Relaxed structures from a DFT study of C on O's site in HfSiO4 (I41/amd)

They can include metastable forms and reference structures, such as a clean host or a free molecule. Learned potentials proposed many of the starting structures, and made any amorphous part.

A periodic cell (CHf16O63Si16, net moment 2 μB), relaxed in DD-RSH-CAM:
96
Lattice="6.5812 -6.5812 5.9708 6.5812 6.5812 5.9708 -6.5812 -6.5812 5.9708" pbc="T T T"
O -1.216 -1.703 2.659
O 1.216 -1.702 2.659
Si 0 -1.649 3.715
Hf 3.289 1.651 3.743
O 3.284 -0.44 4.145
O 3.306 -2.856 4.152
O 0 -2.843 4.812
O 0 -0.424 4.774
Hf 0 -4.926 5.233
Si 3.293 -1.645 5.219
O -4.516 -4.945 5.642
O -2.099 -4.938 5.645
O 2.1 -4.938 5.645
O 4.516 -4.945 5.642
O 4.502 1.637 5.642
O 2.093 1.64 5.664
O 2.088 -1.643 6.29
O 4.498 -1.641 6.295
Hf 6.581 4.826 6.648
Si -3.309 -4.939 6.718
Si 3.309 -4.939 6.718
Hf 0 -1.643 6.695
Hf 6.581 -1.639 6.709
Si 3.302 1.64 6.725
O 0 -6.133 7.13
O 0 -3.728 7.132
O 6.582 -3.687 7.128
O 6.582 0.41 7.143
O 6.582 2.789 7.122
C 6.581 -6.251 7.284
O -3.321 -6.138 7.798
O 3.322 -6.138 7.798
O -3.298 -3.73 7.786
O 3.298 -3.73 7.786
O 3.305 0.436 7.799
O 3.3 2.844 7.799
Hf -3.303 -8.229 8.205
Hf 3.304 -8.23 8.204
Si 0 -4.932 8.207
Hf 3.293 -1.649 8.204
Si 6.581 1.61 8.219
Si 6.581 -4.785 8.302
O -1.207 -8.222 8.62
O 1.208 -8.222 8.62
O -1.207 -1.653 8.602
O 1.207 -1.653 8.602
O 5.376 -1.643 8.637
O 7.787 -1.643 8.637
O -1.207 -4.944 9.278
O 1.207 -4.944 9.279
O 5.378 1.636 9.292
O 7.785 1.635 9.291
O 5.369 -4.786 9.364
O 7.794 -4.787 9.363
Si 0 -8.228 9.688
Hf 3.292 -4.931 9.712
Si 0 -1.654 9.669
Si 6.581 -1.627 9.711
Hf 3.297 1.642 9.703
Hf 9.866 1.642 9.704
O 3.276 -9.437 10.123
O 3.298 -7.022 10.116
O 3.284 -2.849 10.114
O 9.878 -2.849 10.114
O 3.286 -0.441 10.119
O 9.877 -0.441 10.119
O 0 -2.877 10.731
O 0 -0.448 10.733
O 0 -9.436 10.757
O 0 -7.028 10.769
O 6.582 -2.813 10.81
O 6.581 -0.417 10.778
Hf 0 -11.512 11.139
Si 3.289 -8.226 11.19
Hf 0 -4.965 11.181
Hf 6.582 -4.911 11.223
Si 3.293 -1.648 11.19
Si 9.87 -1.648 11.19
O 2.08 -4.944 11.612
O 4.489 -4.941 11.635
O 2.084 -8.222 12.266
O 4.494 -8.225 12.262
O 2.088 -1.678 12.257
O 11.075 -1.678 12.257
O 4.494 -1.636 12.269
O 8.669 -1.636 12.269
Si 3.28 -4.942 12.696
Hf 6.582 -1.63 12.686
O 6.581 -6.142 13.099
O 6.582 -3.726 13.107
O 3.276 -6.145 13.77
O 3.281 -3.738 13.77
Hf 3.289 -8.23 14.176
Si 6.582 -4.938 14.168
O 5.377 -4.936 15.243
O 7.785 -4.936 15.243

A periodic cell (CHf16O63Si16, charge -1, net moment 1 μB), relaxed in DD-RSH-CAM:
96
Lattice="6.5812 -6.5812 5.9708 6.5812 6.5812 5.9708 -6.5812 -6.5812 5.9708" pbc="T T T"
O -1.23 -1.736 2.678
O 1.23 -1.736 2.678
Si 0 -1.653 3.709
Hf 3.28 1.651 3.742
O 3.286 -0.437 4.145
O 3.309 -2.851 4.153
O 0 -2.842 4.82
O 0 -0.431 4.773
Hf 0 -4.929 5.23
Si 3.295 -1.642 5.219
O -4.479 -4.914 5.627
O 4.48 -4.914 5.627
O 4.496 1.64 5.641
O -2.082 -4.941 5.653
O 2.082 -4.941 5.653
O 2.091 1.64 5.663
O 2.087 -1.643 6.284
O 4.492 -1.631 6.301
Si -3.296 -4.934 6.718
Si 3.296 -4.934 6.719
Hf 0.001 -1.647 6.69
Hf 6.581 -1.641 6.71
Si 3.299 1.641 6.725
Hf 6.581 4.906 6.667
C 6.582 -6.189 7.131
O 0 -6.144 7.139
O 0 -3.738 7.131
O 6.582 0.42 7.148
O 6.582 2.803 7.123
O 6.582 -3.619 7.204
O -3.315 -6.136 7.797
O 3.315 -6.137 7.797
O -3.293 -3.728 7.79
O 3.293 -3.727 7.79
O 3.306 0.435 7.795
O 3.295 2.846 7.796
Hf -3.308 -8.231 8.208
Hf 3.309 -8.231 8.206
Si 0 -4.939 8.212
Hf 3.296 -1.644 8.204
Si 6.581 1.627 8.217
Si 6.581 -4.854 8.261
O -1.207 -8.231 8.628
O 1.207 -8.231 8.628
O -1.21 -1.68 8.584
O 1.21 -1.68 8.584
O 5.368 -1.617 8.652
O 7.794 -1.617 8.652
O -1.211 -4.945 9.276
O 1.211 -4.945 9.276
O 5.376 1.64 9.294
O 7.787 1.64 9.293
O 5.372 -4.812 9.36
O 7.791 -4.812 9.359
Si 0 -8.235 9.705
Hf 3.302 -4.93 9.711
Si 0 -1.684 9.652
Si 6.581 -1.624 9.714
Hf 3.282 1.648 9.704
Hf 9.881 1.648 9.706
O 3.273 -9.432 10.123
O 3.296 -7.019 10.115
O 3.289 -2.847 10.117
O 9.874 -2.847 10.117
O 3.281 -0.44 10.121
O 9.882 -0.439 10.121
O 0 -2.896 10.715
O 0 -0.471 10.682
O 0 -9.423 10.789
O 0 -7.013 10.762
O 6.581 -2.814 10.809
O 6.581 -0.421 10.789
Hf 0 -11.563 11.221
Si 3.286 -8.223 11.19
Hf 0 -4.947 11.195
Hf 6.582 -4.917 11.209
Si 3.295 -1.645 11.193
Si 9.868 -1.645 11.193
O 2.086 -4.941 11.611
O 4.491 -4.941 11.634
O 2.089 -8.212 12.272
O 4.494 -8.224 12.255
O 2.097 -1.673 12.263
O 11.066 -1.674 12.263
O 4.498 -1.636 12.269
O 8.664 -1.636 12.268
Si 3.283 -4.94 12.695
Hf 6.582 -1.643 12.698
O 6.581 -6.151 13.096
O 6.581 -3.735 13.11
O 3.275 -6.146 13.765
O 3.286 -3.735 13.766
Hf 3.286 -8.225 14.176
Si 6.582 -4.95 14.18
O 5.36 -4.953 15.226
O 7.803 -4.954 15.227

A periodic cell (CHf16O63Si16, charge -2), relaxed in DD-RSH-CAM:
96
Lattice="6.5812 -6.5812 5.9708 6.5812 6.5812 5.9708 -6.5812 -6.5812 5.9708" pbc="T T T"
O -1.237 -1.742 2.696
O 1.238 -1.742 2.697
Si 0 -1.653 3.712
Hf 3.268 1.651 3.734
O 3.3 -2.841 4.143
O 3.287 -0.432 4.147
O 0 -2.843 4.824
O 0 -0.436 4.781
Hf 0 -4.931 5.226
Si 3.294 -1.64 5.215
O -4.442 -4.871 5.592
O 4.443 -4.871 5.592
O 4.492 1.64 5.636
O -2.064 -4.944 5.664
O 2.064 -4.944 5.664
O 2.091 1.641 5.668
O 2.087 -1.644 6.281
O 4.488 -1.631 6.3
Si -3.293 -4.933 6.714
Si 3.294 -4.933 6.713
Hf 6.582 -1.654 6.706
Hf 0 -1.646 6.688
Si 3.302 1.641 6.725
Hf 6.582 5.01 6.682
C 6.581 -6.186 7.128
O 0 -6.149 7.146
O 0.001 -3.738 7.136
O 6.581 0.417 7.149
O 6.582 2.807 7.116
O 6.582 -3.602 7.24
O -3.298 -6.136 7.792
O 3.298 -6.136 7.792
O -3.297 -3.726 7.789
O 3.297 -3.727 7.789
O 3.316 0.429 7.787
O 3.296 2.847 7.793
Hf -3.318 -8.227 8.199
Hf 3.318 -8.227 8.2
Si 0 -4.941 8.215
Si 6.582 -4.9 8.244
Hf 3.3 -1.644 8.206
Si 6.582 1.636 8.209
O -1.207 -8.239 8.633
O 1.207 -8.239 8.633
O -1.212 -1.68 8.578
O 1.212 -1.68 8.578
O 5.364 -1.609 8.657
O 7.798 -1.609 8.658
O -1.215 -4.945 9.273
O 1.216 -4.946 9.273
O 5.377 1.643 9.291
O 7.786 1.643 9.291
O 5.376 -4.819 9.376
O 7.786 -4.819 9.376
Si 0 -1.695 9.646
Si 0 -8.245 9.715
Hf 3.314 -4.93 9.707
Si 6.581 -1.624 9.713
Hf 3.272 1.654 9.705
Hf 9.891 1.654 9.703
O 3.281 -9.423 10.114
O 3.295 -7.013 10.117
O 3.297 -2.848 10.113
O 9.866 -2.847 10.113
O 3.282 -0.441 10.121
O 9.882 -0.441 10.122
O 0 -2.91 10.69
O 0 -0.477 10.667
O 0 -9.421 10.808
O 0 -7.008 10.759
O 6.582 -2.812 10.81
O 6.581 -0.42 10.787
Si 3.288 -8.221 11.185
Hf 0.001 -4.93 11.204
Hf 6.581 -4.915 11.2
Si 3.302 -1.648 11.193
Si 9.861 -1.648 11.193
Hf 0.001 -11.63 11.345
O 2.089 -4.942 11.607
O 4.491 -4.94 11.639
O 2.093 -8.212 12.27
O 4.494 -8.225 12.252
O 2.115 -1.693 12.265
O 11.048 -1.693 12.266
O 4.51 -1.636 12.264
O 8.653 -1.636 12.264
Si 3.28 -4.94 12.696
Hf 6.581 -1.648 12.704
O 6.582 -6.155 13.091
O 6.582 -3.739 13.11
O 3.265 -6.152 13.757
O 3.285 -3.734 13.764
Hf 3.282 -8.225 14.175
Si 6.581 -4.956 14.187
O 5.341 -4.966 15.2
O 7.822 -4.966 15.2
